Relaxed structures: ZnSnSb2

Hydrostatic pressure was applied to ZnSnSb2. The atoms and the lattice relaxed at each pressure.

ZnSnSb2 (I-42d), relaxed in SCAN (VASP):
{"group": "I-42d", "cell": {"a": 6.275, "c": 12.648}, "sites": [["Sb", "8d", 0.2207, 0.75, 0.125], ["Sn", "4b", 0, 0, 0.5], ["Zn", "4a", 0, 0, 0]]}

ZnSnSb2 (I-42d), at 1 GPa, relaxed in r2SCAN (our DFT code):
{"group": "I-42d", "cell": {"a": 6.27, "c": 12.584}, "sites": [["Sb", "8d", 0.2234, 0.75, 0.125], ["Sn", "4b", 0, 0, 0.5], ["Zn", "4a", 0, 0, 0]]}

ZnSnSb2 (I-42d), at 1 GPa, relaxed in PBEsol (VASP):
{"group": "I-42d", "cell": {"a": 6.234, "c": 12.539}, "sites": [["Sb", "8d", 0.2213, 0.75, 0.125], ["Sn", "4b", 0, 0, 0.5], ["Zn", "4a", 0, 0, 0]]}

ZnSnSb2 (I-42d), at 1 GPa, relaxed in SCAN (VASP):
{"group": "I-42d", "cell": {"a": 6.236, "c": 12.572}, "sites": [["Sb", "8d", 0.22, 0.75, 0.125], ["Sn", "4b", 0, 0, 0.5], ["Zn", "4a", 0, 0, 0]]}

ZnSnSb2 (I-42d), at 1 GPa, relaxed in optB88-vdW (SIESTA):
{"group": "I-42d", "cell": {"a": 6.333, "c": 12.763}, "sites": [["Sb", "8d", 0.221, 0.75, 0.125], ["Sn", "4b", 0, 0, 0.5], ["Zn", "4a", 0, 0, 0]]}

ZnSnSb2 (I-42d), at 2 GPa, relaxed in r2SCAN (our DFT code):
{"group": "I-42d", "cell": {"a": 6.231, "c": 12.509}, "sites": [["Sb", "8d", 0.2228, 0.75, 0.125], ["Sn", "4b", 0, 0, 0.5], ["Zn", "4a", 0, 0, 0]]}

ZnSnSb2 (I-42d), at 2 GPa, relaxed in PBEsol (VASP):
{"group": "I-42d", "cell": {"a": 6.196, "c": 12.462}, "sites": [["Sb", "8d", 0.2208, 0.75, 0.125], ["Sn", "4b", 0, 0, 0.5], ["Zn", "4a", 0, 0, 0]]}

ZnSnSb2 (I-42d), at 2 GPa, relaxed in SCAN (VASP):
{"group": "I-42d", "cell": {"a": 6.2, "c": 12.489}, "sites": [["Sb", "8d", 0.2195, 0.75, 0.125], ["Sn", "4b", 0, 0, 0.5], ["Zn", "4a", 0, 0, 0]]}

ZnSnSb2 (I-42d), at 2 GPa, relaxed in optB88-vdW (SIESTA):
{"group": "I-42d", "cell": {"a": 6.291, "c": 12.69}, "sites": [["Sb", "8d", 0.2207, 0.75, 0.125], ["Sn", "4b", 0, 0, 0.5], ["Zn", "4a", 0, 0, 0]]}

ZnSnSb2 (I-42d), at 4 GPa, relaxed in r2SCAN (our DFT code):
{"group": "I-42d", "cell": {"a": 6.164, "c": 12.374}, "sites": [["Sb", "8d", 0.2219, 0.75, 0.125], ["Sn", "4b", 0, 0, 0.5], ["Zn", "4a", 0, 0, 0]]}

ZnSnSb2 (I-42d), at 4 GPa, relaxed in PBEsol (VASP):
{"group": "I-42d", "cell": {"a": 6.128, "c": 12.319}, "sites": [["Sb", "8d", 0.2199, 0.75, 0.125], ["Sn", "4b", 0, 0, 0.5], ["Zn", "4a", 0, 0, 0]]}

ZnSnSb2 (I-42d), at 4 GPa, relaxed in SCAN (VASP):
{"group": "I-42d", "cell": {"a": 6.136, "c": 12.326}, "sites": [["Sb", "8d", 0.2185, 0.75, 0.125], ["Sn", "4b", 0, 0, 0.5], ["Zn", "4a", 0, 0, 0]]}

ZnSnSb2 (I-42d), at 4 GPa, relaxed in optB88-vdW (SIESTA):
{"group": "I-42d", "cell": {"a": 6.215, "c": 12.554}, "sites": [["Sb", "8d", 0.2196, 0.75, 0.125], ["Sn", "4b", 0, 0, 0.5], ["Zn", "4a", 0, 0, 0]]}
